Relaxed structures: TiSi3O8

In TiSi3O8, every Si atom was replaced by C or Ge. Each began in the structure of TiSi3O8, and the atoms and the lattice relaxed within its symmetry.

TiGe3O8 (Cmmm), relaxed in PBEsol (VASP):
{"group": "Cmmm", "cell": {"a": 6.306, "b": 6.336, "c": 5.819}, "sites": [["Ge", "2b", 0, 0.5, 0], ["Ge", "4k", 0, 0, 0.2485], ["O", "4i", 0, 0.1951, 0], ["O", "4j", 0, 0.19, 0.5], ["O", "8o", 0.1966, 0.5, 0.245], ["Ti", "2c", 0, 0.5, 0.5]]}

TiGe3O8 (Cmmm), held on the lattice of TiSi3O8, relaxed in PBEsol (VASP):
{"group": "Cmmm", "cell": {"a": 6.027, "b": 6.123, "c": 5.52}, "sites": [["Ge", "2b", 0, 0.5, 0], ["Ge", "4k", 0, 0, 0.2481], ["O", "4i", 0, 0.1995, 0], ["O", "4j", 0, 0.1931, 0.5], ["O", "8o", 0.2009, 0.5, 0.2441], ["Ti", "2c", 0, 0.5, 0.5]]}
